Relaxed structures: Hf3ZrPd2

One point defect at a time was put into Hf3ZrPd2: Zr-on-Hf antisite (next to 5 Hf, 4 Pd and 4 Zr); Zr-on-Hf antisite (next to 9 Hf and 5 Pd). The perfect cell has 24 atoms. Its lattice was held, and the atoms relaxed.

Hf3ZrPd2 (P4mm), relaxed in vdW-DF3-opt2 (Quantum ESPRESSO):
{"group": "P4mm", "cell": {"a": 3.282, "c": 10.731}, "sites": [["Hf", "1a", 0, 0, 0.6866], ["Hf", "1a", 0, 0, 0.9999], ["Hf", "1b", 0.5, 0.5, 0.5039], ["Pd", "1a", 0, 0, 0.3495], ["Pd", "1b", 0.5, 0.5, 0.8449], ["Zr", "1b", 0.5, 0.5, 0.1859]]}

A neutral Zr-on-Hf antisite (next to 5 Hf, 4 Pd and 4 Zr) in Hf3ZrPd2 (P4mm), 24-atom cell, relaxed in r2SCAN (VASP):
{"group": "I4mm", "cell": {"a": 6.551, "c": 21.684}, "sites": [["Hf", "2a", 0, 0, 0.1567], ["Hf", "2a", 0, 0, 0.5006], ["Hf", "2a", 0, 0, 0.657], ["Hf", "4b", 0, 0.5, 0.0006], ["Hf", "4b", 0, 0.5, 0.1568], ["Hf", "8c", 0.25, 0.25, 0.2479], ["Pd", "2a", 0, 0, 0.3238], ["Pd", "2a", 0, 0, 0.8252], ["Pd", "4b", 0, 0.5, 0.3242], ["Pd", "8c", 0.2473, 0.2473, 0.5784], ["Zr", "2a", 0, 0, 0.9999], ["Zr", "8c", 0.2489, 0.2489, 0.4068]]}

A neutral Zr-on-Hf antisite (next to 5 Hf, 4 Pd and 4 Zr) in Hf3ZrPd2 (P4mm), 24-atom cell, relaxed in PBEsol (GPAW):
{"group": "I4mm", "cell": {"a": 6.545, "c": 21.275}, "sites": [["Hf", "2a", 0, 0, 0.1563], ["Hf", "2a", 0, 0, 0.4999], ["Hf", "2a", 0, 0, 0.6567], ["Hf", "4b", 0, 0.5, 0], ["Hf", "4b", 0, 0.5, 0.1565], ["Hf", "8c", 0.2499, 0.2499, 0.2483], ["Pd", "2a", 0, 0, 0.3255], ["Pd", "2a", 0, 0, 0.8264], ["Pd", "4b", 0, 0.5, 0.3256], ["Pd", "8c", 0.2479, 0.2479, 0.5777], ["Zr", "2a", 0, 0, 0.9995], ["Zr", "8c", 0.2493, 0.2493, 0.4065]]}

A neutral Zr-on-Hf antisite (next to 5 Hf, 4 Pd and 4 Zr) in Hf3ZrPd2 (P4mm), 24-atom cell, relaxed in vdW-DF3-opt2 (Quantum ESPRESSO):
{"group": "I4mm", "cell": {"a": 6.564, "c": 21.463}, "sites": [["Hf", "2a", 0, 0, 0.1566], ["Hf", "2a", 0, 0, 0.5], ["Hf", "2a", 0, 0, 0.657], ["Hf", "4b", 0, 0.5, 0.0001], ["Hf", "4b", 0, 0.5, 0.1567], ["Hf", "8c", 0.2499, 0.2499, 0.248], ["Pd", "2a", 0, 0, 0.3249], ["Pd", "2a", 0, 0, 0.8259], ["Pd", "4b", 0, 0.5, 0.3251], ["Pd", "8c", 0.2477, 0.2477, 0.578], ["Zr", "2a", 0, 0, 0.9996], ["Zr", "8c", 0.2492, 0.2492, 0.4066]]}

A neutral Zr-on-Hf antisite (next to 9 Hf and 5 Pd) in Hf3ZrPd2 (P4mm), 24-atom cell, relaxed in r2SCAN (VASP):
{"group": "I4mm", "cell": {"a": 6.551, "c": 21.684}, "sites": [["Hf", "2a", 0, 0, 0.0005], ["Hf", "2a", 0, 0, 0.5002], ["Hf", "2a", 0, 0, 0.6568], ["Hf", "4b", 0, 0.5, 0.0005], ["Hf", "4b", 0, 0.5, 0.1568], ["Hf", "8c", 0.2491, 0.2491, 0.7484], ["Pd", "2a", 0, 0, 0.3238], ["Pd", "2a", 0, 0, 0.8249], ["Pd", "4b", 0, 0.5, 0.3246], ["Pd", "8c", 0.2472, 0.2472, 0.5771], ["Zr", "2a", 0, 0, 0.1571], ["Zr", "8c", 0.25, 0.25, 0.9074]]}

A neutral Zr-on-Hf antisite (next to 9 Hf and 5 Pd) in Hf3ZrPd2 (P4mm), 24-atom cell, relaxed in PBEsol (GPAW):
{"group": "I4mm", "cell": {"a": 6.545, "c": 21.275}, "sites": [["Hf", "2a", 0, 0, 0.0001], ["Hf", "2a", 0, 0, 0.4996], ["Hf", "2a", 0, 0, 0.6565], ["Hf", "4b", 0, 0.5, 0.1564], ["Hf", "4b", 0, 0.5, 0.4999], ["Hf", "8c", 0.2494, 0.2494, 0.7487], ["Pd", "2a", 0, 0, 0.3251], ["Pd", "2a", 0, 0, 0.826], ["Pd", "4b", 0, 0.5, 0.3259], ["Pd", "8c", 0.2477, 0.2477, 0.577], ["Zr", "2a", 0, 0, 0.1568], ["Zr", "8c", 0.2498, 0.2498, 0.9068]]}

A neutral Zr-on-Hf antisite (next to 9 Hf and 5 Pd) in Hf3ZrPd2 (P4mm), 24-atom cell, relaxed in vdW-DF3-opt2 (Quantum ESPRESSO):
{"group": "I4mm", "cell": {"a": 6.564, "c": 21.463}, "sites": [["Hf", "2a", 0, 0, 0.0002], ["Hf", "2a", 0, 0, 0.4997], ["Hf", "2a", 0, 0, 0.6568], ["Hf", "4b", 0, 0.5, 0], ["Hf", "4b", 0, 0.5, 0.1567], ["Hf", "8c", 0.2492, 0.2492, 0.7485], ["Pd", "2a", 0, 0, 0.3246], ["Pd", "2a", 0, 0, 0.8256], ["Pd", "4b", 0, 0.5, 0.3254], ["Pd", "8c", 0.2476, 0.2476, 0.5771], ["Zr", "2a", 0, 0, 0.157], ["Zr", "8c", 0.2499, 0.2499, 0.9071]]}
